Trigonal KAu3Se2 from first principles

This crystal was built from CsAu3Se2 (P-3m1) by replacing Cs by K.

Structure relaxed by PBEsol in the program VASP. Also run on that structure: G0W0@PBE (ABINIT). Relaxed separately: the machine-learned potential PET-OMAD-S.

Computing times, on virtual CPUs of a shared Intel Xeon server
Method | k-points | One run
PBEsol (VASP) | 5×5×5 | not given
MS2 (GPAW) | 5×5×5 | 2.9 min on 2 CPUs
HSE06@PBE (GPAW) | 3×3×3 | 83 s on 2 CPUs
G0W0@PBE (ABINIT) | 2×2×2 | not given
PET-OMAD-S | n/a | under 1 s on 1 CPU
One run is the wall time to compute the 6-atom cell from scratch, at fixed geometry with those k-points, plus any analysis of its bands, orbitals and charges, which differs between methods.

The G0W0@PBE gap is rough, as its k-mesh is coarse. The thermal expansion is from quasi-harmonic theory to first order, for the perfect crystal. Against 85 measured crystals, PBEsol's mean coefficient was typically 8% off in insulators and 12% in metals, mostly too low, and one time in ten a quarter off or more. The phonons were computed in supercells, with k-meshes of their own. The learned potential's expansion is only a rough guide: typically 10% off PBEsol's, and at times a third or more.

The crystal is trigonal (P-3m1). Its primitive cell in extended XYZ format, in Å:
6
Lattice="5.9192 0 0 -2.9596 5.1262 0 0 0 5.335" pbc="T T T"
Se 0 3.417 3.558
Se 2.96 1.709 1.777
K 0 0 2.667
Au -1.48 2.563 0
Au 2.96 0 0
Au 1.48 2.563 0

Property | Method and value
Band gap (eV) | PBEsol gives 0.84, G0W0@PBE gives 1.13
Formation energy (eV/atom) | PBEsol gives −0.350, PET-OMAD-S gives −0.338
Volume per atom (Å³) | PBEsol gives 26.98, PET-OMAD-S gives 26.70
Mean linear thermal expansion coefficient at 300 K (10⁻⁶/K) | PBEsol gives 34.4, PET-OMAD-S gives 34.7

In PBEsol the gap is indirect; the valence edge is mainly Au d and Se p; the conduction edge is mainly Au p. In Quantum ESPRESSO, PBEsol gives a mean linear thermal expansion coefficient at 300 K of 28.5 × 10⁻⁶/K. The hybrid HSE06@PBE in the program GPAW disagrees on the band gap, giving 1.43 eV.

At 0 K, PBEsol finds no imaginary vibration at the zone centre.